AgNaIn2Se4 (I-42m)

This crystal was built from AgCuIn2Te4 (I-42m) by replacing Cu by Na, then replacing Te by Se.

Method
The geometry is from HSE06 (VASP, 450 eV cutoff) under symmetry constraints. Single-point runs followed with G0W0@r2SCAN (VASP). Values from r2SCAN (VASP) follow a separate relaxation.

Computing times, on virtual CPUs of a shared Intel Xeon server
Method | k-points | One run
HSE06 (VASP) | 3×3×3 | not given
r2SCAN (VASP) | 5×5×5 | not given
SCAN (GPAW) | 5×5×5 | 6.2 min on 2 CPUs
OFR2 (VASP) | 5×5×5 | not given
MN15 (VASP) | 3×3×3 | not given
G0W0@r2SCAN (VASP) | 3×3×3 | not given
evGW@r2SCAN (VASP) | 2×2×2 | not given
One run is the wall time to compute the 8-atom cell from scratch, at fixed geometry with those k-points, plus any analysis of its bands, orbitals and charges, which differs between methods. Semilocal runs correct the energies, forces and stresses of HSE06 (VASP) for a coarse k-mesh, and a single run's time leaves them out.

The G0W0@r2SCAN gap is rough, as its basis and k-mesh aren't fully converged. The HSE06 k-mesh is coarse, which can put its gap about 0.05 eV off.

Properties
Band gap (eV): HSE06 gives 1.39, G0W0@r2SCAN gives 1.51, r2SCAN gives 0.85
Formation energy (eV/atom): HSE06 gives −0.734, r2SCAN gives −0.745
Volume per atom (Å³): HSE06 gives 29.28, r2SCAN gives 29.08
Harmonic-mean electron mass (m_e): HSE06 gives 0.154, r2SCAN gives 0.139

In HSE06 the gap is direct; the valence edge is mainly Se p. evGW@r2SCAN tends to overestimate gaps. The self-consistent evGW@r2SCAN in the program VASP gives a band gap of 1.57 eV. MN15 typically makes a semiconductor's gap 1.1 eV too wide. The hybrid MN15 in the program VASP disagrees on the band gap, giving 2.43 eV. LDA in the program GPAW disagrees on the band gap, giving 0.26 eV.

Stability
At 0 K, PBEsol in the program VASP finds no imaginary vibration at the zone centre.

Structure
{"space_group": "I-42m (No. 121)", "abc_angstrom": [5.928, 5.928, 13.33], "angles": [90, 90, 90], "sites": [["Na", "2b", 0, 0, 0.5], ["Ag", "2a", 0, 0, 0], ["In", "4d", 0, 0.5, 0.25], ["Se", "8i", 0.2411, 0.2411, 0.1339]]}